Relaxed structures: RbInMo2O8

In RbInMo2O8, every Rb atom was replaced by K, Cs or Tl. Each began in the structure of RbInMo2O8, and the atoms and the lattice relaxed within its symmetry.

RbInMo2O8 (P-3m1), relaxed in LDA (SIESTA):
{"group": "P-3m1", "cell": {"a": 5.776, "c": 7.233}, "sites": [["In", "1b", 0, 0, 0.5], ["Mo", "2d", "1/3", "2/3", 0.2401], ["O", "2d", "1/3", "2/3", 0.001], ["O", "6i", 0.1648, 0.3295, 0.3175], ["Rb", "1a", 0, 0, 0]]}

KInMo2O8 (P-3m1), relaxed in PBEsol (our DFT code):
{"group": "P-3m1", "cell": {"a": 5.835, "c": 7.257}, "sites": [["In", "1b", 0, 0, 0.5], ["K", "1a", 0, 0, 0], ["Mo", "2d", "1/3", "2/3", 0.2428], ["O", "2d", "1/3", "2/3", 0.0058], ["O", "6i", 0.1659, 0.3318, 0.3189]]}

CsInMo2O8 (P-3m1), relaxed in HSE06 (our DFT code):
{"group": "P-3m1", "cell": {"a": 5.872, "c": 8.346}, "sites": [["Cs", "1a", 0, 0, 0], ["In", "1b", 0, 0, 0.5], ["Mo", "2d", "1/3", "2/3", 0.2817], ["O", "2d", "1/3", "2/3", 0.0771], ["O", "6i", 0.1682, 0.3364, 0.347]]}

TlInMo2O8 (P-3m1), relaxed in PBEsol (our DFT code):
{"group": "P-3m1", "cell": {"a": 5.851, "c": 7.417}, "sites": [["In", "1b", 0, 0, 0.5], ["Mo", "2d", "1/3", "2/3", 0.2493], ["O", "2d", "1/3", "2/3", 0.0173], ["O", "6i", 0.1664, 0.3328, 0.3244], ["Tl", "1a", 0, 0, 0]]}

TlInMo2O8 (P-3m1), relaxed in r2SCAN (our DFT code):
{"group": "P-3m1", "cell": {"a": 5.857, "c": 7.45}, "sites": [["In", "1b", 0, 0, 0.5], ["Mo", "2d", "1/3", "2/3", 0.2507], ["O", "2d", "1/3", "2/3", 0.0199], ["O", "6i", 0.1668, 0.3336, 0.326], ["Tl", "1a", 0, 0, 0]]}

TlInMo2O8 (P-3m1), relaxed in LDA (SIESTA):
{"group": "P-3m1", "cell": {"a": 5.79, "c": 7.126}, "sites": [["In", "1b", 0, 0, 0.5], ["Mo", "2d", "1/3", "2/3", 0.2365], ["O", "2d", "1/3", "2/3", 0.994], ["O", "6i", 0.1649, 0.3298, 0.3152], ["Tl", "1a", 0, 0, 0]]}

CsInMo2O8 (P-3m1), held on the lattice of RbInMo2O8, relaxed in HSE06 (our DFT code):
{"group": "P-3m1", "cell": {"a": 5.855, "c": 7.813}, "sites": [["Cs", "1a", 0, 0, 0], ["In", "1b", 0, 0, 0.5], ["Mo", "2d", "1/3", "2/3", 0.2677], ["O", "2d", "1/3", "2/3", 0.0495], ["O", "6i", 0.1681, 0.3362, 0.3379]]}

CsInMo2O8 (P-3m1), held on the lattice of RbInMo2O8, relaxed in PBEsol (our DFT code):
{"group": "P-3m1", "cell": {"a": 5.852, "c": 7.617}, "sites": [["Cs", "1a", 0, 0, 0], ["In", "1b", 0, 0, 0.5], ["Mo", "2d", "1/3", "2/3", 0.2603], ["O", "2d", "1/3", "2/3", 0.0342], ["O", "6i", 0.1669, 0.3338, 0.3327]]}

CsInMo2O8 (P-3m1), held on the lattice of RbInMo2O8, relaxed in r2SCAN (our DFT code):
{"group": "P-3m1", "cell": {"a": 5.855, "c": 7.597}, "sites": [["Cs", "1a", 0, 0, 0], ["In", "1b", 0, 0, 0.5], ["Mo", "2d", "1/3", "2/3", 0.2601], ["O", "2d", "1/3", "2/3", 0.0336], ["O", "6i", 0.1674, 0.3347, 0.3336]]}
